Relaxed structures: MgY2Cu2

One point defect at a time was put into MgY2Cu2: Mg vacancy; Mg-on-Y antisite; Y interstitial. The perfect cell has 30 atoms. Its lattice was held, and the atoms relaxed.

MgY2Cu2 (P4/mbm), relaxed in r2SCAN+D3(BJ)-ATM:
{"group": "P4/mbm", "cell": {"a": 7.634, "c": 3.641}, "sites": [["Cu", "4h", 0.1218, 0.3782, 0.5], ["Mg", "2b", 0, 0, 0.5], ["Y", "4g", 0.1702, 0.6702, 0]]}

A neutral Mg vacancy in MgY2Cu2 (P4/mbm), 30-atom cell, relaxed in r2SCAN:
{"group": "P4/m", "cell": {"a": 7.669, "c": 10.994}, "sites": [["Cu", "4j", 0.1327, 0.3959, 0], ["Cu", "8l", 0.1226, 0.3802, 0.3309], ["Mg", "1c", 0.5, 0.5, 0], ["Mg", "2g", 0, 0, 0.3464], ["Mg", "2h", 0.5, 0.5, 0.3291], ["Y", "4k", 0.1714, 0.6694, 0.5], ["Y", "8l", 0.1632, 0.6779, 0.1672]]}

A neutral Mg vacancy in MgY2Cu2 (P4/mbm), 30-atom cell, relaxed in PBEsol:
{"group": "P4/m", "cell": {"a": 7.583, "c": 10.864}, "sites": [["Cu", "4j", 0.133, 0.3947, 0], ["Cu", "8l", 0.1233, 0.3802, 0.3309], ["Mg", "1c", 0.5, 0.5, 0], ["Mg", "2g", 0, 0, 0.3461], ["Mg", "2h", 0.5, 0.5, 0.328], ["Y", "4k", 0.1714, 0.6688, 0.5], ["Y", "8l", 0.1614, 0.6792, 0.1666]]}

A neutral Mg vacancy in MgY2Cu2 (P4/mbm), 30-atom cell, relaxed in r2SCAN+D3(BJ)-ATM:
{"group": "P4/m", "cell": {"a": 7.634, "c": 10.923}, "sites": [["Cu", "4j", 0.1337, 0.3956, 0], ["Cu", "8l", 0.1236, 0.3804, 0.3308], ["Mg", "1c", 0.5, 0.5, 0], ["Mg", "2g", 0, 0, 0.3468], ["Mg", "2h", 0.5, 0.5, 0.3283], ["Y", "4k", 0.1712, 0.6695, 0.5], ["Y", "8l", 0.1618, 0.6795, 0.1668]]}

A neutral Mg-on-Y antisite in MgY2Cu2 (P4/mbm), 30-atom cell, relaxed in r2SCAN:
{"group": "Amm2", "cell": {"a": 10.994, "b": 10.845, "c": 10.845}, "sites": [["Cu", "2b", 0.5, 0, 0.1216], ["Cu", "2b", 0.5, 0, 0.8793], ["Cu", "4c", 0.1612, 0, 0.8745], ["Cu", "4c", 0.1647, 0, 0.1193], ["Cu", "4e", 0.5, 0.1199, 0.4992], ["Cu", "8f", 0.1628, 0.1184, 0.5065], ["Mg", "2a", 0, 0, 0.6743], ["Mg", "4e", 0.5, 0.2498, 0.7495], ["Mg", "8f", 0.1626, 0.2463, 0.747], ["Y", "2a", 0, 0, 0.332], ["Y", "4c", 0.3313, 0, 0.3296], ["Y", "4c", 0.3328, 0, 0.6723], ["Y", "4d", 0, 0.1705, 0.997], ["Y", "8f", 0.3322, 0.1703, 0.999]]}

A neutral Mg-on-Y antisite in MgY2Cu2 (P4/mbm), 30-atom cell, relaxed in PBEsol:
{"group": "Amm2", "cell": {"a": 10.864, "b": 10.725, "c": 10.725}, "sites": [["Cu", "2b", 0.5, 0, 0.1221], ["Cu", "2b", 0.5, 0, 0.8786], ["Cu", "4c", 0.1615, 0, 0.8745], ["Cu", "4c", 0.1649, 0, 0.12], ["Cu", "4e", 0.5, 0.1207, 0.499], ["Cu", "8f", 0.1632, 0.1196, 0.5057], ["Mg", "2a", 0, 0, 0.6732], ["Mg", "4e", 0.5, 0.25, 0.2495], ["Mg", "8f", 0.1635, 0.2472, 0.7476], ["Y", "2a", 0, 0, 0.333], ["Y", "4c", 0.3312, 0, 0.3303], ["Y", "4c", 0.3329, 0, 0.6714], ["Y", "4d", 0, 0.17, 0.9974], ["Y", "8f", 0.3323, 0.1698, 0.9989]]}

A neutral Mg-on-Y antisite in MgY2Cu2 (P4/mbm), 30-atom cell, relaxed in r2SCAN+D3(BJ)-ATM:
{"group": "Amm2", "cell": {"a": 10.923, "b": 10.796, "c": 10.796}, "sites": [["Cu", "2b", 0.5, 0, 0.1221], ["Cu", "2b", 0.5, 0, 0.879], ["Cu", "4c", 0.1608, 0, 0.8738], ["Cu", "4c", 0.1646, 0, 0.1196], ["Cu", "4e", 0.5, 0.1202, 0.4992], ["Cu", "8f", 0.1624, 0.1187, 0.5067], ["Mg", "2a", 0, 0, 0.6744], ["Mg", "4e", 0.5, 0.2499, 0.7495], ["Mg", "8f", 0.1626, 0.2464, 0.747], ["Y", "2a", 0, 0, 0.3318], ["Y", "4c", 0.3312, 0, 0.3296], ["Y", "4c", 0.3327, 0, 0.6725], ["Y", "4d", 0, 0.1705, 0.9969], ["Y", "8f", 0.3321, 0.1704, 0.9989]]}

A neutral Y interstitial in MgY2Cu2 (P4/mbm), 30-atom cell, relaxed in r2SCAN:
31
Lattice="7.6688 0 0 0 7.6688 0 0 0 10.9937" pbc="T T T"
Mg 0.035 7.658 0.896
Mg 3.871 3.823 1.719
Cu 5.107 0.845 1.896
Cu 0.892 2.586 1.897
Cu 6.849 5.059 1.897
Cu 2.634 6.801 1.898
Y 2.954 1.444 3.665
Y 6.251 2.904 3.665
Y 1.491 4.739 3.665
Y 4.789 6.203 3.665
Y 0.039 7.656 3.665
Cu 5.107 0.845 5.433
Cu 0.892 2.586 5.432
Cu 6.849 5.059 5.432
Cu 2.634 6.801 5.431
Mg 3.871 3.823 5.61
Mg 0.035 7.658 6.433
Y 2.759 1.36 7.342
Y 6.334 2.712 7.343
Y 1.408 4.935 7.342
Y 4.982 6.286 7.343
Cu 4.928 0.889 9.161
Cu 0.937 2.766 9.161
Mg 3.87 3.823 9.161
Cu 6.804 4.881 9.161
Cu 2.813 6.757 9.161
Mg 0.036 7.657 9.161
Y 2.759 1.36 10.981
Y 6.334 2.712 10.98
Y 1.408 4.935 10.981
Y 4.982 6.286 10.98

A neutral Y interstitial in MgY2Cu2 (P4/mbm), 30-atom cell, relaxed in PBEsol:
31
Lattice="7.5834 0 0 0 7.5834 0 0 0 10.8643" pbc="T T T"
Mg 0.033 7.573 0.88
Mg 3.828 3.78 1.703
Cu 5.04 0.832 1.873
Cu 0.879 2.567 1.874
Cu 6.776 4.992 1.875
Cu 2.614 6.729 1.876
Y 2.916 1.434 3.621
Y 6.175 2.866 3.621
Y 1.481 4.691 3.621
Y 4.741 6.128 3.621
Y 0.041 7.57 3.621
Cu 5.04 0.832 5.37
Cu 0.879 2.567 5.369
Cu 6.776 4.992 5.368
Cu 2.614 6.729 5.367
Mg 3.828 3.78 5.54
Mg 0.033 7.573 6.362
Y 2.733 1.352 7.257
Y 6.256 2.687 7.258
Y 1.399 4.875 7.257
Y 4.921 6.208 7.258
Cu 4.875 0.877 9.054
Cu 0.925 2.733 9.054
Mg 3.827 3.78 9.054
Cu 6.731 4.829 9.054
Cu 2.779 6.684 9.054
Mg 0.036 7.572 9.054
Y 6.256 2.687 10.849
Y 4.921 6.208 10.85
Y 2.733 1.352 10.85
Y 1.399 4.875 10.851

A neutral Y interstitial in MgY2Cu2 (P4/mbm), 30-atom cell, relaxed in r2SCAN+D3(BJ)-ATM:
{"group": "P4/m", "cell": {"a": 7.634, "c": 10.923}, "sites": [["Cu", "4k", 0.1175, 0.3612, 0.5], ["Cu", "8l", 0.1117, 0.3386, 0.161], ["Mg", "1b", 0, 0, 0.5], ["Mg", "1d", 0.5, 0.5, 0.5], ["Mg", "2g", 0, 0, 0.252], ["Mg", "2h", 0.5, 0.5, 0.1769], ["Y", "1a", 0, 0, 0], ["Y", "4j", 0.1899, 0.6199, 0], ["Y", "8l", 0.1791, 0.6447, 0.3346]]}
